Relaxed structures: CdIn2Se4

In CdIn2Se4, every Cd atom was replaced by Ca or Zn. Each began in the structure of CdIn2Se4, and the atoms and the lattice relaxed within its symmetry.

ZnIn2Se4 (I-42m), held on the lattice of CdIn2Se4, relaxed in PBE (GPAW):
{"group": "I-42m", "cell": {"a": 5.876, "c": 12.118}, "sites": [["In", "4d", 0, 0.5, 0.25], ["Se", "8i", 0.2453, 0.2453, 0.1139], ["Zn", "2b", 0, 0, 0.5]]}
